Relaxed structures: PbSi4C7

Hydrostatic pressure was applied to PbSi4C7. The atoms and the lattice relaxed at each pressure.

PbSi4C7 (P-6), at 1 GPa, relaxed in PBE+D3(BJ) (Quantum ESPRESSO):
{"group": "P-6", "cell": {"a": 5.328, "c": 6.394}, "sites": [["C", "1b", 0, 0, 0.5], ["C", "1c", "1/3", "2/3", 0], ["C", "1d", "1/3", "2/3", 0.5], ["C", "1f", "2/3", "1/3", 0.5], ["C", "3j", 0.0943, 0.7202, 0], ["Pb", "1e", "2/3", "1/3", 0], ["Si", "1a", 0, 0, 0], ["Si", "3k", 0.0044, 0.3349, 0.5]]}

PbSi4C7 (P-6), at 2 GPa, relaxed in PBE+D3(BJ) (Quantum ESPRESSO):
{"group": "P-6", "cell": {"a": 5.321, "c": 6.286}, "sites": [["C", "1b", 0, 0, 0.5], ["C", "1c", "1/3", "2/3", 0], ["C", "1d", "1/3", "2/3", 0.5], ["C", "1f", "2/3", "1/3", 0.5], ["C", "3j", 0.0946, 0.7205, 0], ["Pb", "1e", "2/3", "1/3", 0], ["Si", "1a", 0, 0, 0], ["Si", "3k", 0.0047, 0.3351, 0.5]]}

PbSi4C7 (P-6), at 3 GPa, relaxed in PBE+D3(BJ) (Quantum ESPRESSO):
{"group": "P-6", "cell": {"a": 5.316, "c": 6.197}, "sites": [["C", "1b", 0, 0, 0.5], ["C", "1c", "1/3", "2/3", 0], ["C", "1d", "1/3", "2/3", 0.5], ["C", "1f", "2/3", "1/3", 0.5], ["C", "3j", 0.0948, 0.7207, 0], ["Pb", "1e", "2/3", "1/3", 0], ["Si", "1a", 0, 0, 0], ["Si", "3k", 0.0051, 0.3352, 0.5]]}
